Relaxed structures: AgGaO2

Shear strain was applied to AgGaO2 between [1-100] and [11-20]. The strain is the decrease of the right angle between them, in hundredths of a radian. Only the atoms relaxed in the strained cells.

AgGaO2 (R-3m), relaxed in rMS-RPBEl (VASP):
{"group": "R-3m", "cell": {"a": 3.026, "c": 18.724}, "sites": [["Ag", "3a", 0, 0, 0], ["Ga", "3b", 0, 0, 0.5], ["O", "6c", 0, 0, 0.1127]]}

AgGaO2 (R-3m), relaxed in WC (SIESTA):
{"group": "R-3m", "cell": {"a": 3.001, "c": 18.651}, "sites": [["Ag", "3a", 0, 0, 0], ["Ga", "3b", 0, 0, 0.5], ["O", "6c", 0, 0, 0.1123]]}

AgGaO2 (R-3m), +2.25% shear strain between [1-100] and [11-20], relaxed in PBEsol (Quantum ESPRESSO):
{"group": "P-1", "cell": {"a": 2.957, "b": 2.987, "c": 6.416, "alpha": 76.72, "beta": 76.76, "gamma": 60.97}, "sites": [["Ag", "1a", 0, 0, 0], ["Ga", "1h", 0.5, 0.5, 0.5], ["O", "2i", 0.1122, 0.1121, 0.663]]}

AgGaO2 (R-3m), +2.25% shear strain between [1-100] and [11-20], relaxed in r2SCAN (VASP):
{"group": "P-1", "cell": {"a": 2.962, "b": 2.991, "c": 6.442, "alpha": 76.75, "beta": 76.8, "gamma": 60.97}, "sites": [["Ag", "1a", 0, 0, 0], ["Ga", "1h", 0.5, 0.5, 0.5], ["O", "2i", 0.1125, 0.1127, 0.662]]}

AgGaO2 (R-3m), +2.25% shear strain between [1-100] and [11-20], relaxed in rMS-RPBEl (VASP):
{"group": "P-1", "cell": {"a": 2.997, "b": 3.027, "c": 6.477, "alpha": 76.67, "beta": 76.71, "gamma": 60.97}, "sites": [["Ag", "1a", 0, 0, 0], ["Ga", "1h", 0.5, 0.5, 0.5], ["O", "2i", 0.1125, 0.1137, 0.6619]]}

AgGaO2 (R-3m), +2.25% shear strain between [1-100] and [11-20], relaxed in WC (SIESTA):
{"group": "P-1", "cell": {"a": 2.972, "b": 3.001, "c": 6.449, "alpha": 76.72, "beta": 76.77, "gamma": 60.97}, "sites": [["Ag", "1a", 0, 0, 0], ["Ga", "1h", 0.5, 0.5, 0.5], ["O", "2i", 0.1122, 0.1114, 0.6631]]}

AgGaO2 (R-3m), +4.5% shear strain between [1-100] and [11-20], relaxed in PBEsol (Quantum ESPRESSO):
{"group": "P-1", "cell": {"a": 2.929, "b": 2.987, "c": 6.411, "alpha": 76.88, "beta": 76.98, "gamma": 61.95}, "sites": [["Ag", "1a", 0, 0, 0], ["Ga", "1h", 0.5, 0.5, 0.5], ["O", "2i", 0.1117, 0.1119, 0.6631]]}

AgGaO2 (R-3m), +4.5% shear strain between [1-100] and [11-20], relaxed in r2SCAN (VASP):
{"group": "P-1", "cell": {"a": 2.933, "b": 2.992, "c": 6.438, "alpha": 76.92, "beta": 77.01, "gamma": 61.95}, "sites": [["Ag", "1a", 0, 0, 0], ["Ga", "1h", 0.5, 0.5, 0.5], ["O", "2i", 0.112, 0.1128, 0.662]]}

AgGaO2 (R-3m), +4.5% shear strain between [1-100] and [11-20], relaxed in rMS-RPBEl (VASP):
{"group": "P-1", "cell": {"a": 2.968, "b": 3.027, "c": 6.472, "alpha": 76.83, "beta": 76.93, "gamma": 61.95}, "sites": [["Ag", "1a", 0, 0, 0], ["Ga", "1h", 0.5, 0.5, 0.5], ["O", "2i", 0.1124, 0.1146, 0.6619]]}

AgGaO2 (R-3m), +4.5% shear strain between [1-100] and [11-20], relaxed in WC (SIESTA):
{"group": "P-1", "cell": {"a": 2.943, "b": 3.002, "c": 6.445, "alpha": 76.89, "beta": 76.99, "gamma": 61.95}, "sites": [["Ag", "1a", 0, 0, 0], ["Ga", "1h", 0.5, 0.5, 0.5], ["O", "2i", 0.1118, 0.1109, 0.6632]]}

AgGaO2 (R-3m), +6.75% shear strain between [1-100] and [11-20], relaxed in PBEsol (Quantum ESPRESSO):
{"group": "P-1", "cell": {"a": 2.9, "b": 2.988, "c": 6.407, "alpha": 77.05, "beta": 77.2, "gamma": 62.93}, "sites": [["Ag", "1a", 0, 0, 0], ["Ga", "1h", 0.5, 0.5, 0.5], ["O", "2i", 0.111, 0.1118, 0.6631]]}

AgGaO2 (R-3m), +6.75% shear strain between [1-100] and [11-20], relaxed in r2SCAN (VASP):
{"group": "P-1", "cell": {"a": 2.904, "b": 2.993, "c": 6.434, "alpha": 77.08, "beta": 77.23, "gamma": 62.93}, "sites": [["Ag", "1a", 0, 0, 0], ["Ga", "1h", 0.5, 0.5, 0.5], ["O", "2i", 0.1112, 0.113, 0.6621]]}

AgGaO2 (R-3m), +6.75% shear strain between [1-100] and [11-20], relaxed in rMS-RPBEl (VASP):
{"group": "P-1", "cell": {"a": 2.938, "b": 3.028, "c": 6.468, "alpha": 77.0, "beta": 77.15, "gamma": 62.93}, "sites": [["Ag", "1a", 0, 0, 0], ["Ga", "1h", 0.5, 0.5, 0.5], ["O", "2i", 0.1132, 0.114, 0.662]]}

AgGaO2 (R-3m), +6.75% shear strain between [1-100] and [11-20], relaxed in WC (SIESTA):
{"group": "P-1", "cell": {"a": 2.914, "b": 3.003, "c": 6.441, "alpha": 77.05, "beta": 77.2, "gamma": 62.93}, "sites": [["Ag", "1a", 0, 0, 0], ["Ga", "1h", 0.5, 0.5, 0.5], ["O", "2i", 0.1112, 0.1104, 0.6632]]}
